Relaxed structures: Ga2SeS

One point defect at a time was put into Ga2SeS: Ga vacancy (next to 1 Ga and 3 S); Se vacancy. The perfect cell has 32 atoms. Its lattice was held, and the atoms relaxed.

A neutral Ga vacancy (next to 1 Ga and 3 S) in Ga2SeS (P-6m2), 32-atom cell, spin-polarized, relaxed in PBE+D3(BJ) (GPAW):
{"group": "P3m1", "cell": {"a": 7.389, "c": 15.646}, "sites": [["Ga", "1a", 0, 0, 0.6488], ["Ga", "1c", "2/3", "1/3", 0.0792], ["Ga", "1c", "2/3", "1/3", 0.9221], ["Ga", "3d", 0.0116, 0.5058, 0.5649], ["Ga", "3d", 0.1651, 0.3302, 0.0797], ["Ga", "3d", 0.1681, 0.3361, 0.9219], ["Ga", "3d", 0.5082, 0.0164, 0.4042], ["S", "1b", "1/3", "2/3", 0.3524], ["S", "1b", "1/3", "2/3", 0.6422], ["S", "3d", 0.3085, 0.1543, 0.3622], ["S", "3d", 0.3539, 0.1769, 0.6449], ["Se", "1a", 0, 0, 0.1595], ["Se", "1a", 0, 0, 0.8418], ["Se", "3d", 0.5, 0, 0.1566], ["Se", "3d", 0.5001, 0.0002, 0.843]]}

A neutral Se vacancy in Ga2SeS (P-6m2), 32-atom cell, relaxed in PBE+D3(BJ) (GPAW):
{"group": "P3m1", "cell": {"a": 7.389, "c": 15.646}, "sites": [["Ga", "1a", 0, 0, 0.4225], ["Ga", "1a", 0, 0, 0.5797], ["Ga", "1c", "2/3", "1/3", 0.0735], ["Ga", "1c", "2/3", "1/3", 0.9177], ["Ga", "3d", 0.1469, 0.2938, 0.9179], ["Ga", "3d", 0.1619, 0.3237, 0.0765], ["Ga", "3d", 0.5003, 0.0006, 0.5809], ["Ga", "3d", 0.5003, 0.0006, 0.4235], ["S", "1b", "1/3", "2/3", 0.3562], ["S", "1b", "1/3", "2/3", 0.6475], ["S", "3d", 0.332, 0.166, 0.6484], ["S", "3d", 0.334, 0.167, 0.3554], ["Se", "1a", 0, 0, 0.1621], ["Se", "3d", 0.0003, 0.5002, 0.1516], ["Se", "3d", 0.0046, 0.5023, 0.8448]]}
